Relaxed structures: TiSn2Se6

In TiSn2Se6, every Ti atom was replaced by Zr or W. Each began in the structure of TiSn2Se6, and the atoms and the lattice relaxed within its symmetry.

TiSn2Se6 (C2/m), relaxed in rev-vdW-DF2 (VASP):
{"group": "C2/m", "cell": {"a": 13.599, "b": 3.754, "c": 8.879, "beta": 101.5}, "sites": [["Se", "4i", 0.0348, 0.5, 0.316], ["Se", "4i", 0.1315, 0, 0.0388], ["Se", "4i", 0.1904, 0, 0.62], ["Sn", "4i", 0.1648, 0.5, 0.8331], ["Ti", "2c", 0, 0, 0.5]]}

TiSn2Se6 (C2/m), relaxed in optB88-vdW (CP2K):
{"group": "C2/m", "cell": {"a": 13.833, "b": 3.823, "c": 8.986, "beta": 101.61}, "sites": [["Se", "4i", 0.0346, 0.5, 0.3184], ["Se", "4i", 0.1326, 0, 0.0379], ["Se", "4i", 0.1887, 0, 0.6206], ["Sn", "4i", 0.164, 0.5, 0.8327], ["Ti", "2c", 0, 0, 0.5]]}

ZrSn2Se6 (C2/m), relaxed in rev-vdW-DF2 (VASP):
{"group": "C2/m", "cell": {"a": 14.125, "b": 3.827, "c": 8.909, "beta": 102.88}, "sites": [["Se", "4i", 0.031, 0.5, 0.3026], ["Se", "4i", 0.135, 0, 0.0307], ["Se", "4i", 0.1963, 0, 0.6268], ["Sn", "4i", 0.1686, 0.5, 0.8312], ["Zr", "2c", 0, 0, 0.5]]}

ZrSn2Se6 (C2/m), relaxed in optB88-vdW (CP2K):
{"group": "C2/m", "cell": {"a": 14.298, "b": 3.884, "c": 9.035, "beta": 102.61}, "sites": [["Se", "4i", 0.0312, 0.5, 0.3054], ["Se", "4i", 0.1354, 0, 0.0305], ["Se", "4i", 0.1948, 0, 0.6269], ["Sn", "4i", 0.1682, 0.5, 0.8311], ["Zr", "2c", 0, 0, 0.5]]}

WSn2Se6 (C2/m), unstable to distortion according to a learned potential, relaxed in optB88-vdW (CP2K):
{"group": "C2/m", "cell": {"a": 13.617, "b": 3.781, "c": 9.232, "beta": 100.37}, "sites": [["Se", "4i", 0.0367, 0.5, 0.3203], ["Se", "4i", 0.1328, 0, 0.0455], ["Se", "4i", 0.1812, 0, 0.6136], ["Sn", "4i", 0.161, 0.5, 0.8414], ["W", "2c", 0, 0, 0.5]]}

ZrSn2Se6 (C2/m), held on the lattice of TiSn2Se6, relaxed in rev-vdW-DF2 (VASP):
{"group": "C2/m", "cell": {"a": 13.599, "b": 3.754, "c": 8.878, "beta": 101.49}, "sites": [["Se", "4i", 0.0353, 0.5, 0.3015], ["Se", "4i", 0.1303, 0, 0.032], ["Se", "4i", 0.2005, 0, 0.6256], ["Sn", "4i", 0.1687, 0.5, 0.8317], ["Zr", "2c", 0, 0, 0.5]]}

ZrSn2Se6 (C2/m), held on the lattice of TiSn2Se6, relaxed in optB88-vdW (CP2K):
{"group": "C2/m", "cell": {"a": 13.833, "b": 3.823, "c": 8.985, "beta": 101.61}, "sites": [["Se", "4i", 0.035, 0.5, 0.3044], ["Se", "4i", 0.1314, 0, 0.0312], ["Se", "4i", 0.1987, 0, 0.6262], ["Sn", "4i", 0.1683, 0.5, 0.8314], ["Zr", "2c", 0, 0, 0.5]]}
